Relaxed structures: CrO

In CrO, every Cr atom was replaced by Mn, Co or Ni. Each began in the structure of CrO, and the atoms and the lattice relaxed within its symmetry.

CrO (P42/mmc), spin-polarized, not the ground state, relaxed in rev-vdW-DF2 (VASP):
{"group": "P4_2/mmc", "cell": {"a": 2.969, "c": 5.198}, "sites": [["Cr", "2c", 0, 0.5, 0], ["O", "2e", 0, 0, 0.25]]}

CrO (P42/mmc), spin-polarized, not the ground state, relaxed in OFR2 (VASP):
{"group": "P4_2/mmc", "cell": {"a": 2.957, "c": 5.216}, "sites": [["Cr", "2c", 0, 0.5, 0], ["O", "2e", 0, 0, 0.25]]}

CrO (P42/mmc), spin-polarized, not the ground state, relaxed in WC (SIESTA):
{"group": "P4_2/mmc", "cell": {"a": 2.958, "c": 5.172}, "sites": [["Cr", "2c", 0, 0.5, 0], ["O", "2e", 0, 0, 0.25]]}

MnO (P42/mmc), spin-polarized, not the ground state, unstable to distortion according to a learned potential, relaxed in PBEsol (our DFT code):
{"group": "P4_2/mmc", "cell": {"a": 2.936, "c": 4.999}, "sites": [["Mn", "2c", 0, 0.5, 0], ["O", "2e", 0, 0, 0.25]]}

MnO (P42/mmc), spin-polarized, not the ground state, unstable to distortion according to a learned potential, relaxed in OFR2 (VASP):
{"group": "P4_2/mmc", "cell": {"a": 2.967, "c": 5.036}, "sites": [["Mn", "2c", 0, 0.5, 0], ["O", "2e", 0, 0, 0.25]]}

MnO (P42/mmc), spin-polarized, not the ground state, unstable to distortion according to a learned potential, relaxed in r2SCAN (VASP):
{"group": "P4_2/mmc", "cell": {"a": 3.005, "c": 5.231}, "sites": [["Mn", "2c", 0, 0.5, 0], ["O", "2e", 0, 0, 0.25]]}

CoO (P42/mmc), spin-polarized, unstable to distortion according to a learned potential, relaxed in OFR2 (VASP):
{"group": "P4_2/mmc", "cell": {"a": 2.691, "c": 5.116}, "sites": [["Co", "2c", 0, 0.5, 0], ["O", "2e", 0, 0, 0.25]]}

CoO (P42/mmc), spin-polarized, unstable to distortion according to a learned potential, relaxed in r2SCAN (VASP) (doubtful):
{"group": "P4_2/mmc", "cell": {"a": 2.827, "c": 4.925}, "sites": [["Co", "2c", 0, 0.5, 0], ["O", "2e", 0, 0, 0.25]]}

NiO (P42/mmc), relaxed in rev-vdW-DF2 (VASP):
{"group": "P4_2/mmc", "cell": {"a": 2.803, "c": 5.006}, "sites": [["Ni", "2c", 0, 0.5, 0], ["O", "2e", 0, 0, 0.25]]}

NiO (P42/mmc), relaxed in OFR2 (VASP):
{"group": "P4_2/mmc", "cell": {"a": 2.783, "c": 4.964}, "sites": [["Ni", "2c", 0, 0.5, 0], ["O", "2e", 0, 0, 0.25]]}

NiO (P42/mmc), relaxed in WC (SIESTA):
{"group": "P4_2/mmc", "cell": {"a": 2.781, "c": 4.989}, "sites": [["Ni", "2c", 0, 0.5, 0], ["O", "2e", 0, 0, 0.25]]}

CoO (P42/mmc), held on the lattice of CrO, spin-polarized, relaxed in PBEsol (our DFT code):
{"group": "P4_2/mmc", "cell": {"a": 2.96, "c": 5.097}, "sites": [["Co", "2c", 0, 0.5, 0], ["O", "2e", 0, 0, 0.25]]}

CoO (P42/mmc), held on the lattice of CrO, spin-polarized, relaxed in OFR2 (VASP):
{"group": "P4_2/mmc", "cell": {"a": 2.956, "c": 5.215}, "sites": [["Co", "2c", 0, 0.5, 0], ["O", "2e", 0, 0, 0.25]]}

CoO (P42/mmc), held on the lattice of CrO, spin-polarized, relaxed in r2SCAN (VASP) (doubtful):
{"group": "P4_2/mmc", "cell": {"a": 2.973, "c": 5.289}, "sites": [["Co", "2c", 0, 0.5, 0], ["O", "2e", 0, 0, 0.25]]}

CoO (P42/mmc), held on the lattice of CrO, spin-polarized, relaxed in HSE06 (our DFT code) (doubtful):
{"group": "P4_2/mmc", "cell": {"a": 3.04, "c": 5.322}, "sites": [["Co", "2c", 0, 0.5, 0], ["O", "2e", 0, 0, 0.25]]}
